Relaxed structures: CaAu6Zn6

One point defect at a time was put into CaAu6Zn6: Zn-on-Au antisite (15-fold site); Zn-on-Au antisite (14-fold site); H interstitial. The perfect cell has 39 atoms. Its lattice was held, and the atoms relaxed.

CaAu6Zn6 (P6/mmm), relaxed in r2SCAN:
{"group": "P6/mmm", "cell": {"a": 5.291, "c": 8.955}, "sites": [["Au", "2c", "1/3", "2/3", 0], ["Au", "2d", "1/3", "2/3", 0.5], ["Au", "2e", 0, 0, 0.3386], ["Ca", "1a", 0, 0, 0], ["Zn", "6i", 0, 0.5, 0.2487]]}

A neutral Zn-on-Au antisite (15-fold site) in CaAu6Zn6 (P6/mmm), 39-atom cell, relaxed in r2SCAN:
{"group": "P-62m", "cell": {"a": 9.164, "c": 8.955}, "sites": [["Au", "1a", 0, 0, 0], ["Au", "2c", "1/3", "2/3", 0], ["Au", "2d", "1/3", "2/3", 0.5], ["Au", "3f", 0, 0.6646, 0], ["Au", "3g", 0, 0.6975, 0.5], ["Au", "6i", 0, 0.333, 0.3386], ["Ca", "3f", 0, 0.3346, 0], ["Zn", "1b", 0, 0, 0.5], ["Zn", "6i", 0, 0.8344, 0.2419], ["Zn", "12l", 0.1654, 0.6652, 0.2522]]}

A neutral Zn-on-Au antisite (15-fold site) in CaAu6Zn6 (P6/mmm), 39-atom cell, relaxed in PBEsol:
{"group": "P-62m", "cell": {"a": 9.055, "c": 8.943}, "sites": [["Au", "1a", 0, 0, 0], ["Au", "2c", "1/3", "2/3", 0], ["Au", "2d", "1/3", "2/3", 0.5], ["Au", "3f", 0, 0.3354, 0], ["Au", "3g", 0, 0.3081, 0.5], ["Au", "6i", 0, 0.6676, 0.3419], ["Ca", "3f", 0, 0.6658, 0], ["Zn", "1b", 0, 0, 0.5], ["Zn", "6i", 0, 0.1658, 0.2426], ["Zn", "12l", 0.1657, 0.5001, 0.251]]}

A neutral Zn-on-Au antisite (14-fold site) in CaAu6Zn6 (P6/mmm), 39-atom cell, relaxed in r2SCAN:
{"group": "P6mm", "cell": {"a": 9.164, "c": 8.955}, "sites": [["Au", "1a", 0, 0, 0.339], ["Au", "2b", "1/3", "2/3", 0.3403], ["Au", "2b", "1/3", "2/3", 0.6642], ["Au", "6d", 0, 0.331, 0.5015], ["Au", "6d", 0, 0.3333, 0.0003], ["Ca", "1a", 0, 0, 0.9949], ["Ca", "2b", "1/3", "2/3", 0.002], ["Zn", "1a", 0, 0, 0.6336], ["Zn", "3c", 0, 0.5, 0.25], ["Zn", "3c", 0, 0.5, 0.7509], ["Zn", "6e", 0.1665, 0.333, 0.7522], ["Zn", "6e", 0.1669, 0.3339, 0.2489]]}

A neutral Zn-on-Au antisite (14-fold site) in CaAu6Zn6 (P6/mmm), 39-atom cell, relaxed in PBEsol:
{"group": "P6mm", "cell": {"a": 9.055, "c": 8.943}, "sites": [["Au", "1a", 0, 0, 0.3431], ["Au", "2b", "1/3", "2/3", 0.3434], ["Au", "2b", "1/3", "2/3", 0.6602], ["Au", "6d", 0, 0.3314, 0.5012], ["Au", "6d", 0, 0.3333, 0.0001], ["Ca", "1a", 0, 0, 0.9968], ["Ca", "2b", "1/3", "2/3", 0.0018], ["Zn", "1a", 0, 0, 0.6356], ["Zn", "3c", 0, 0.5, 0.2489], ["Zn", "3c", 0, 0.5, 0.7516], ["Zn", "6e", 0.1667, 0.3333, 0.7526], ["Zn", "6e", 0.167, 0.334, 0.2481]]}

A neutral H interstitial in CaAu6Zn6 (P6/mmm), 39-atom cell, relaxed in r2SCAN:
40
Lattice="0 0 8.9551 0 9.1638 0 -7.936 -4.5819 0" pbc="T T T"
Au -5.285 3.048 0.004
Ca -7.923 4.579 0.027
Au -2.625 7.63 0.004
Zn -3.942 -2.246 2.23
Zn -6.509 -2.135 2.171
Zn -7.923 0.02 2.196
Zn -2.661 0.031 2.225
Zn -6.585 2.26 2.207
Zn -3.968 2.336 2.23
Zn -1.401 2.447 2.171
H -7.923 3.67 2.217
Zn -5.248 4.612 2.225
Zn -1.325 6.842 2.207
Au -5.261 0.037 3.05
Au -2.649 4.619 3.05
Au -7.923 -4.088 3.193
Au -7.923 -1.573 4.485
Au -7.923 1.403 4.463
Au -2.675 1.453 4.483
Au -5.33 2.995 4.461
Au -5.235 6.035 4.483
Au -2.58 7.577 4.461
Au -5.269 -0.058 5.92
Au -2.641 4.524 5.92
Au -7.923 4.492 5.972
Zn -6.594 -2.337 6.727
Zn -7.923 -0.05 6.716
Zn -2.634 -0.041 6.733
Zn -6.596 2.241 6.722
Zn -1.316 2.245 6.727
Zn -3.963 2.255 6.725
Zn -5.276 4.541 6.733
Zn -3.947 6.837 6.725
Zn -1.314 6.822 6.722
Au -7.923 -1.538 8.933
Ca -5.273 -0.008 8.938
Au -7.923 1.512 8.925
Ca -2.637 4.573 8.938
Au -2.642 1.513 8.954
Au -5.268 6.095 8.954

A neutral H interstitial in CaAu6Zn6 (P6/mmm), 39-atom cell, relaxed in PBEsol:
40
Lattice="0 0 8.9432 0 9.0548 0 -7.8417 -4.5274 0" pbc="T T T"
Au -2.609 1.497 -0.001
Au -5.221 3.012 0.005
Au -5.207 6.024 -0.001
Au -2.595 7.539 0.005
H -7.829 3.636 2.138
Zn -3.899 -2.223 2.219
Zn -6.442 -2.117 2.167
Zn -7.829 0.022 2.204
Zn -2.609 0.027 2.217
Zn -6.501 2.23 2.208
Zn -3.917 2.304 2.219
Zn -1.374 2.41 2.167
Zn -5.207 4.554 2.217
Zn -1.315 6.757 2.208
Au -5.188 0.035 3.081
Au -2.628 4.563 3.081
Au -7.829 -4.084 3.202
Au -7.829 -1.546 4.476
Au -7.829 1.414 4.466
Au -2.634 1.449 4.475
Au -5.253 2.968 4.461
Au -5.182 5.976 4.475
Au -2.562 7.496 4.461
Au -5.21 -0.059 5.889
Au -7.829 4.431 5.925
Au -2.606 4.468 5.889
Zn -6.52 -2.312 6.724
Zn -7.829 -0.046 6.716
Zn -2.604 -0.039 6.73
Zn -6.514 2.211 6.727
Zn -3.915 2.226 6.724
Zn -1.296 2.216 6.724
Zn -5.212 4.489 6.73
Zn -1.302 6.738 6.727
Zn -3.901 6.753 6.724
Au -7.829 -1.515 8.925
Ca -5.21 -0.008 8.932
Au -7.829 1.494 8.925
Ca -7.829 4.528 8.937
Ca -2.606 4.52 8.932
